Relaxed structures: Mg5ZnO6

Biaxial strain was applied to Mg5ZnO6 in the (11-20) plane. Positive strain is tensile. The atoms and the rest of the lattice relaxed, so that the only stress is the imposed one.

Mg5ZnO6 (P-6m2), relaxed in r2SCAN (VASP):
{"group": "P-6m2", "cell": {"a": 3.477, "c": 12.615}, "sites": [["Mg", "1d", "1/3", "2/3", 0.5], ["Mg", "2g", 0, 0, 0.3348], ["Mg", "2h", "1/3", "2/3", 0.1676], ["O", "1b", 0, 0, 0.5], ["O", "1c", "1/3", "2/3", 0], ["O", "2g", 0, 0, 0.1698], ["O", "2h", "1/3", "2/3", 0.3344], ["Zn", "1a", 0, 0, 0]]}

Mg5ZnO6 (P-6m2), relaxed in PBEsol (VASP):
{"group": "P-6m2", "cell": {"a": 3.487, "c": 12.648}, "sites": [["Mg", "1d", "1/3", "2/3", 0.5], ["Mg", "2g", 0, 0, 0.3345], ["Mg", "2h", "1/3", "2/3", 0.1668], ["O", "1b", 0, 0, 0.5], ["O", "1c", "1/3", "2/3", 0], ["O", "2g", 0, 0, 0.1693], ["O", "2h", "1/3", "2/3", 0.334], ["Zn", "1a", 0, 0, 0]]}

Mg5ZnO6 (P-6m2), -1% biaxial strain in the (11-20) plane, relaxed in r2SCAN (VASP):
{"group": "Amm2", "cell": {"a": 12.489, "b": 3.518, "c": 5.963}, "sites": [["Mg", "2b", 0.5, 0, 0.3349], ["Mg", "4c", 0.1673, 0, 0.3348], ["Mg", "4c", 0.3347, 0, 0.9985], ["O", "2a", 0, 0, 0.3355], ["O", "2b", 0.5, 0, 0.9981], ["O", "4c", 0.1696, 0, 0.998], ["O", "4c", 0.3342, 0, 0.3353], ["Zn", "2a", 0, 0, 0.9983]]}

Mg5ZnO6 (P-6m2), -1% biaxial strain in the (11-20) plane, relaxed in PBEsol (VASP):
{"group": "Amm2", "cell": {"a": 12.521, "b": 3.528, "c": 5.98}, "sites": [["Mg", "2b", 0.5, 0, 0.3349], ["Mg", "4c", 0.1667, 0, 0.3348], ["Mg", "4c", 0.3344, 0, 0.9984], ["O", "2a", 0, 0, 0.3355], ["O", "2b", 0.5, 0, 0.998], ["O", "4c", 0.1691, 0, 0.998], ["O", "4c", 0.3339, 0, 0.3353], ["Zn", "2a", 0, 0, 0.9984]]}

Mg5ZnO6 (P-6m2), +1% biaxial strain in the (11-20) plane, relaxed in r2SCAN (VASP):
{"group": "Amm2", "cell": {"a": 12.741, "b": 3.439, "c": 6.083}, "sites": [["Mg", "2b", 0.5, 0, 0.6677], ["Mg", "4c", 0.1677, 0, 0.6681], ["Mg", "4c", 0.3349, 0, 0.9983], ["O", "2a", 0, 0, 0.6693], ["O", "2b", 0.5, 0, 0.9979], ["O", "4c", 0.1699, 0, 0.9983], ["O", "4c", 0.3345, 0, 0.6682], ["Zn", "2a", 0, 0, 0.9994]]}

Mg5ZnO6 (P-6m2), +1% biaxial strain in the (11-20) plane, relaxed in PBEsol (VASP):
{"group": "Amm2", "cell": {"a": 12.774, "b": 3.448, "c": 6.1}, "sites": [["Mg", "2b", 0.5, 0, 0.6681], ["Mg", "4c", 0.167, 0, 0.668], ["Mg", "4c", 0.3346, 0, 0.9986], ["O", "2a", 0, 0, 0.6687], ["O", "2b", 0.5, 0, 0.9982], ["O", "4c", 0.1694, 0, 0.9982], ["O", "4c", 0.3341, 0, 0.6685], ["Zn", "2a", 0, 0, 0.9985]]}

Mg5ZnO6 (P-6m2), +2% biaxial strain in the (11-20) plane, relaxed in r2SCAN (VASP):
{"group": "Amm2", "cell": {"a": 12.867, "b": 3.403, "c": 6.144}, "sites": [["Mg", "2b", 0.5, 0, 0.6693], ["Mg", "4c", 0.1679, 0, 0.6692], ["Mg", "4c", 0.335, 0, 0.9973], ["O", "2a", 0, 0, 0.6705], ["O", "2b", 0.5, 0, 0.9966], ["O", "4c", 0.1701, 0, 0.9966], ["O", "4c", 0.3346, 0, 0.6701], ["Zn", "2a", 0, 0, 0.9971]]}

Mg5ZnO6 (P-6m2), +2% biaxial strain in the (11-20) plane, relaxed in PBEsol (VASP):
{"group": "Amm2", "cell": {"a": 12.901, "b": 3.412, "c": 6.161}, "sites": [["Mg", "2b", 0.5, 0, 0.6694], ["Mg", "4c", 0.1672, 0, 0.6693], ["Mg", "4c", 0.3347, 0, 0.9972], ["O", "2a", 0, 0, 0.6706], ["O", "2b", 0.5, 0, 0.9966], ["O", "4c", 0.1695, 0, 0.9965], ["O", "4c", 0.3343, 0, 0.6701], ["Zn", "2a", 0, 0, 0.9973]]}

Mg5ZnO6 (P-6m2), +2% biaxial strain in the (11-20) plane, other dimensions held, relaxed in r2SCAN (VASP):
{"group": "Amm2", "cell": {"a": 12.867, "b": 3.477, "c": 6.144}, "sites": [["Mg", "2b", 0.5, 0, 0.668], ["Mg", "4c", 0.1677, 0, 0.6679], ["Mg", "4c", 0.3349, 0, 0.9988], ["O", "2a", 0, 0, 0.6683], ["O", "2b", 0.5, 0, 0.9985], ["O", "4c", 0.1698, 0, 0.9984], ["O", "4c", 0.3345, 0, 0.6684], ["Zn", "2a", 0, 0, 0.9982]]}

Mg5ZnO6 (P-6m2), +2% biaxial strain in the (11-20) plane, other dimensions held, relaxed in PBEsol (VASP):
{"group": "Amm2", "cell": {"a": 12.901, "b": 3.487, "c": 6.161}, "sites": [["Mg", "2b", 0.5, 0, 0.6679], ["Mg", "4c", 0.1669, 0, 0.6679], ["Mg", "4c", 0.3345, 0, 0.9987], ["O", "2a", 0, 0, 0.6685], ["O", "2b", 0.5, 0, 0.9983], ["O", "4c", 0.1692, 0, 0.9984], ["O", "4c", 0.3341, 0, 0.6683], ["Zn", "2a", 0, 0, 0.9988]]}
